Relaxed structures: RuIrGeSi

In RuIrGeSi, every Ru atom was replaced by Ti, Mo or Pd. Each began in the structure of RuIrGeSi, and the atoms and the lattice relaxed within its symmetry.

RuIrGeSi (P4mm), relaxed in LDA (VASP):
{"group": "P4mm", "cell": {"a": 2.893, "c": 6.349}, "sites": [["Ge", "1b", 0.5, 0.5, 0.2608], ["Ir", "1a", 0, 0, 0.9767], ["Ru", "1a", 0, 0, 0.5208], ["Si", "1b", 0.5, 0.5, 0.7417]]}

RuIrGeSi (P4mm), relaxed in SG4 (VASP):
{"group": "P4mm", "cell": {"a": 2.899, "c": 6.356}, "sites": [["Ge", "1b", 0.5, 0.5, 0.2601], ["Ir", "1a", 0, 0, 0.9775], ["Ru", "1a", 0, 0, 0.5208], ["Si", "1b", 0.5, 0.5, 0.7416]]}

RuIrGeSi (P4mm), relaxed in HSE06 (our DFT code):
{"group": "P4mm", "cell": {"a": 2.882, "c": 6.42}, "sites": [["Ge", "1b", 0.5, 0.5, 0.2614], ["Ir", "1a", 0, 0, 0.9752], ["Ru", "1a", 0, 0, 0.5227], ["Si", "1b", 0.5, 0.5, 0.7406]]}

TiIrGeSi (P4mm), unstable to distortion according to a learned potential, relaxed in PBEsol (our DFT code):
{"group": "P4mm", "cell": {"a": 2.896, "c": 6.789}, "sites": [["Ge", "1b", 0.5, 0.5, 0.2412], ["Ir", "1a", 0, 0, 0.9798], ["Si", "1b", 0.5, 0.5, 0.7658], ["Ti", "1a", 0, 0, 0.5133]]}

TiIrGeSi (P4mm), unstable to distortion according to a learned potential, relaxed in SG4 (VASP):
{"group": "P4mm", "cell": {"a": 2.896, "c": 6.785}, "sites": [["Ge", "1b", 0.5, 0.5, 0.2411], ["Ir", "1a", 0, 0, 0.9805], ["Si", "1b", 0.5, 0.5, 0.7655], ["Ti", "1a", 0, 0, 0.5129]]}

TiIrGeSi (P4mm), unstable to distortion according to a learned potential, relaxed in r2SCAN+SOC (our DFT code):
{"group": "P4mm", "cell": {"a": 2.902, "c": 6.856}, "sites": [["Ge", "1b", 0.5, 0.5, 0.2405], ["Ir", "1a", 0, 0, 0.9779], ["Si", "1b", 0.5, 0.5, 0.7672], ["Ti", "1a", 0, 0, 0.5144]]}

TiIrGeSi (P4mm), unstable to distortion according to a learned potential, relaxed in HSE06 (our DFT code):
{"group": "P4mm", "cell": {"a": 2.893, "c": 6.833}, "sites": [["Ge", "1b", 0.5, 0.5, 0.2399], ["Ir", "1a", 0, 0, 0.9794], ["Si", "1b", 0.5, 0.5, 0.7675], ["Ti", "1a", 0, 0, 0.5131]]}

MoIrGeSi (P4mm), relaxed in PBEsol (our DFT code):
{"group": "P4mm", "cell": {"a": 3.023, "c": 6.063}, "sites": [["Ge", "1b", 0.5, 0.5, 0.2594], ["Ir", "1a", 0, 0, 0.9893], ["Mo", "1a", 0, 0, 0.5075], ["Si", "1b", 0.5, 0.5, 0.7438]]}

MoIrGeSi (P4mm), relaxed in SG4 (VASP):
{"group": "P4mm", "cell": {"a": 3.023, "c": 6.062}, "sites": [["Ge", "1b", 0.5, 0.5, 0.259], ["Ir", "1a", 0, 0, 0.9897], ["Mo", "1a", 0, 0, 0.5076], ["Si", "1b", 0.5, 0.5, 0.7436]]}

MoIrGeSi (P4mm), relaxed in r2SCAN+SOC (our DFT code):
{"group": "P4mm", "cell": {"a": 3.034, "c": 6.078}, "sites": [["Ge", "1b", 0.5, 0.5, 0.26], ["Ir", "1a", 0, 0, 0.9886], ["Mo", "1a", 0, 0, 0.5076], ["Si", "1b", 0.5, 0.5, 0.7438]]}

MoIrGeSi (P4mm), relaxed in HSE06 (our DFT code):
{"group": "P4mm", "cell": {"a": 3.026, "c": 6.046}, "sites": [["Ge", "1b", 0.5, 0.5, 0.2615], ["Ir", "1a", 0, 0, 0.9904], ["Mo", "1a", 0, 0, 0.5075], ["Si", "1b", 0.5, 0.5, 0.7405]]}

PdIrGeSi (P4mm), unstable to distortion according to a learned potential, relaxed in PBEsol (our DFT code):
{"group": "P4mm", "cell": {"a": 2.906, "c": 6.911}, "sites": [["Ge", "1b", 0.5, 0.5, 0.243], ["Ir", "1a", 0, 0, 0.9537], ["Pd", "1a", 0, 0, 0.5439], ["Si", "1b", 0.5, 0.5, 0.7594]]}

PdIrGeSi (P4mm), unstable to distortion according to a learned potential, relaxed in LDA (VASP):
{"group": "P4mm", "cell": {"a": 2.903, "c": 6.831}, "sites": [["Ge", "1b", 0.5, 0.5, 0.245], ["Ir", "1a", 0, 0, 0.9546], ["Pd", "1a", 0, 0, 0.5421], ["Si", "1b", 0.5, 0.5, 0.7583]]}

PdIrGeSi (P4mm), unstable to distortion according to a learned potential, relaxed in SG4 (VASP):
{"group": "P4mm", "cell": {"a": 2.911, "c": 6.842}, "sites": [["Ge", "1b", 0.5, 0.5, 0.2435], ["Ir", "1a", 0, 0, 0.9559], ["Pd", "1a", 0, 0, 0.5417], ["Si", "1b", 0.5, 0.5, 0.7589]]}

PdIrGeSi (P4mm), unstable to distortion according to a learned potential, relaxed in r2SCAN+SOC (our DFT code):
{"group": "P4mm", "cell": {"a": 2.896, "c": 7.113}, "sites": [["Ge", "1b", 0.5, 0.5, 0.2371], ["Ir", "1a", 0, 0, 0.9516], ["Pd", "1a", 0, 0, 0.5508], ["Si", "1b", 0.5, 0.5, 0.7605]]}

PdIrGeSi (P4mm), unstable to distortion according to a learned potential, relaxed in HSE06 (our DFT code):
{"group": "P4mm", "cell": {"a": 2.872, "c": 7.218}, "sites": [["Ge", "1b", 0.5, 0.5, 0.2343], ["Ir", "1a", 0, 0, 0.9521], ["Pd", "1a", 0, 0, 0.5528], ["Si", "1b", 0.5, 0.5, 0.7609]]}

TiIrGeSi (P4mm), held on the lattice of RuIrGeSi, relaxed in r2SCAN (our DFT code):
{"group": "P4mm", "cell": {"a": 2.897, "c": 6.425}, "sites": [["Ge", "1b", 0.5, 0.5, 0.2435], ["Ir", "1a", 0, 0, 0.9842], ["Si", "1b", 0.5, 0.5, 0.7636], ["Ti", "1a", 0, 0, 0.5088]]}

TiIrGeSi (P4mm), held on the lattice of RuIrGeSi, relaxed in PBEsol (our DFT code):
{"group": "P4mm", "cell": {"a": 2.9, "c": 6.363}, "sites": [["Ge", "1b", 0.5, 0.5, 0.2448], ["Ir", "1a", 0, 0, 0.9851], ["Si", "1b", 0.5, 0.5, 0.7619], ["Ti", "1a", 0, 0, 0.5081]]}

TiIrGeSi (P4mm), held on the lattice of RuIrGeSi, relaxed in SG4 (VASP):
{"group": "P4mm", "cell": {"a": 2.899, "c": 6.356}, "sites": [["Ge", "1b", 0.5, 0.5, 0.2449], ["Ir", "1a", 0, 0, 0.9856], ["Si", "1b", 0.5, 0.5, 0.7615], ["Ti", "1a", 0, 0, 0.508]]}

TiIrGeSi (P4mm), held on the lattice of RuIrGeSi, relaxed in r2SCAN+SOC (our DFT code):
{"group": "P4mm", "cell": {"a": 2.897, "c": 6.432}, "sites": [["Ge", "1b", 0.5, 0.5, 0.2435], ["Ir", "1a", 0, 0, 0.9842], ["Si", "1b", 0.5, 0.5, 0.7635], ["Ti", "1a", 0, 0, 0.5089]]}

TiIrGeSi (P4mm), held on the lattice of RuIrGeSi, relaxed in HSE06 (our DFT code):
{"group": "P4mm", "cell": {"a": 2.881, "c": 6.421}, "sites": [["Ge", "1b", 0.5, 0.5, 0.2436], ["Ir", "1a", 0, 0, 0.9849], ["Si", "1b", 0.5, 0.5, 0.7631], ["Ti", "1a", 0, 0, 0.5084]]}
